Trigonal La2Pd3Ge from first principles

This crystal was derived from La2Rh3Ge (R-3m) by replacing Rh by Pd.

r2SCAN: meta-GGA DFT (our DFT code), gave the structure
HSE06: hybrid DFT (our DFT code), relaxed for itself
PBEsol: plane-wave DFT (our DFT code), relaxed for itself
PET-OMat-S: machine-learned potential, relaxed for itself

Computing times, on virtual CPUs of a shared Intel Xeon server
Method | k-points | One run
r2SCAN (our DFT code) | 8×8×8 | 66 s on 1 CPU
PBEsol (our DFT code) | 8×8×8 | 58 s on 1 CPU
rSCAN (VASP) | 8×8×8 | not given
HSE06 (our DFT code) | 7×7×7 | 70 s on 6 CPUs
PET-OMat-S | n/a | under 1 s on 1 CPU
PBEsol+DMFT (w2dynamics) | 8×8×8 | not given
One run is the wall time to compute the 6-atom cell from scratch, at fixed geometry with those k-points, plus any analysis of its bands, orbitals and charges, which differs between methods. DMFT's k-points and times are for primitive cells, which can have fewer atoms, and one run covers its bands and all the iterations of its loop.

HSE06 tends to make a metal's bands too wide and its moments too large, so a GGA is often nearer to measurement. The density of states is a broadened average over interpolated bands, and can be 20% or more from the value at the Fermi level itself.

Property | Method and value
Formation energy (eV/atom) | r2SCAN gives −0.815, HSE06 gives −0.913, PBEsol gives −0.818, PET-OMat-S gives −0.779
Volume per atom (Å³) | r2SCAN gives 20.04, HSE06 gives 20.04, PBEsol gives 19.34, PET-OMat-S gives 20.45
Bulk modulus (GPa) | PBEsol gives 116, PET-OMat-S gives 93
Density of states at E_F (states/eV per atom) | r2SCAN gives 0.67, HSE06 gives 0.53, PBEsol gives 0.67
Shear modulus (GPa) | PBEsol gives 34, PET-OMat-S gives 15
Debye temperature from elasticity (K) | PBEsol gives 234, PET-OMat-S gives 159
Highest phonon at Γ (cm⁻¹) | r2SCAN gives 200, HSE06 gives 198, PBEsol gives 217, PET-OMat-S gives 197

It has no band gap in r2SCAN, and the states at the Fermi level are mainly La d and Pd d. It has none in HSE06 either. Dynamical mean-field theory (PBEsol+DMFT in w2dynamics; U = 5.1 eV and J = 0.7 eV on Pd d; no 4f states) describes the paramagnet at 600 K. Such results depend on U and J. The paramagnet is a Fermi liquid. It has a mass enhancement of 1.0 and no large unscreened d moment.

At 0 K, r2SCAN finds no imaginary vibration at the zone centre.

The crystal is trigonal (R-3m). Its primitive cell in extended XYZ format, in Å:
6
Lattice="-2.846 -1.6431 4.2845 2.846 -1.6431 4.2845 0 3.2862 4.2845" pbc="T T T"
Ge 0 0 0
Pd 0 1.643 2.142
Pd -1.423 -0.822 2.142
Pd 1.423 -0.822 2.142
La 0 0 4.87
La 0 0 7.983